Crystal record: Ag2FeV3O10 (Pm)

The starting structure is that of LiV2O5 (Pm), with the V on one of its sites replaced by Fe, and Li replaced by Ag.

Method
VASP relaxed the atoms and the lattice in PBE+U, with PBE PAW potentials (O, V_pv, Fe_pv, Ag), a 520 eV cutoff, Gaussian smearing of 0.05 eV, U = 3.25 eV on V d, U = 5.3 eV on Fe d and 4×6×2 k-points along the computed cell's own vectors. r2SCAN was run once at that geometry, with no U, from the same starting spins. The spins are collinear and spin–orbit coupling is left out, so no moment has an orbital part. An atom's moment is the part within a sphere round it, so the atoms' moments needn't add up to the cell's. In a test, such moments on V to Ni lay typically 0.2 to 0.4 μB from measured ordered moments. In a test, a search of spin orders like the one below ended with antiparallel spins for three in four known antiferromagnets, and with parallel ones for seven in eight ferromagnets.

Computing times, on virtual CPUs of a shared Intel Xeon server
Method | k-points | Work | Runs | Total CPU time
PBE+U (VASP) | 4×6×2 | 1 cell of 16 atoms, relaxed | 7 | 2.4 h
r2SCAN (VASP) | 4×6×2 | 1 cell of 16 atoms, fixed geometry | 1 | 66 min
A total includes any relaxation, mostly from another method's geometry, and further runs for band edges, spin states, other properties or references, whose cells and meshes can differ.

The atoms moved far, or the cell changed much in shape, as it relaxed. So its bonds may not be those of the starting structure. The PBE+U formation energy is against the pure elements, each relaxed by the same method but with no U on V or Fe. It includes the fitted corrections of Wang et al. (2021) that the Materials Project uses: −0.687 eV for each O, −1.700 eV for each V and −2.256 eV for each Fe. In a test on known compounds, such values lay typically 0.05 eV per atom from measured enthalpies, and over 0.18 in one case of ten. It doesn't show whether the crystal is stable against other compounds.

Structure
The crystal is monoclinic, Pm (No. 6), with a = 5.292 Å, b = 3.596 Å, c = 11.789 Å, β = 92.6°. These and the sites are of the conventional cell, and the computed one has 16 atoms.

Element | Site | Position | Spin moment in PBE+U (μB) | Spin moment in r2SCAN (μB)
O | 1a | 0.6341, 0, 0.1008 | 0.01 | 0.01
O | 1b | 0.3802, 1/2, 0.6227 | −0.06 | −0.06
O | 1b | 0.4086, 1/2, 0.8670 | −0.01 | −0.02
O | 1a | 0.5613, 0, 0.3564 | 0.05 | 0.14
O | 1a | 0.0241, 0, 0.9265 | −0.01 | 0.00
O | 1b | 0.0105, 1/2, 0.4328 | 0.14 | 0.18
O | 1b | 0.0340, 1/2, 0.0596 | 0.00 | 0.00
O | 1a | 0.9582, 0, 0.5822 | −0.03 | 0.02
O | 1b | 0.9474, 1/2, 0.7549 | −0.04 | −0.03
O | 1a | 0.0635, 0, 0.2380 | 0.05 | 0.07
V | 1b | 0.0680, 1/2, 0.5973 | 0.63 | 0.52
V | 1b | 0.1038, 1/2, 0.8912 | 0.10 | 0.13
V | 1a | 0.9397, 0, 0.0955 | 0.00 | 0.02
Fe | 1a | 0.8974, 0, 0.3910 | 4.21 | 3.97
Ag | 1a | 0.5899, 0, 0.7352 | −0.02 | −0.01
Ag | 1b | 0.3794, 1/2, 0.2916 | −0.17 | −0.14

Results
Property | Method and value
Net spin moment of the 16-atom cell | PBE+U gives 5.00 μB, r2SCAN gives 5.00 μB
Formation energy | PBE+U gives −1.800 eV/atom
Volume | PBE+U gives 14.01 Å³ per atom

In PBE+U the state given has parallel spins, and a gap at the computed k-points. Its spins started with sizes of 3 μB on V and 5 μB on Fe. The crystal was first relaxed from a start with parallel spins, and one other pattern of signs was then tried at that geometry. The first state is the one given. The other had antiparallel spins that don't cancel, with a net moment of 4.00 μB for this cell, and lay 4 meV per atom of Fe or V above it. So small a difference leaves the true order open. The relaxation kept the symmetry of the atoms and their starting spins. Any distortions of under 0.02 Å were then averaged out.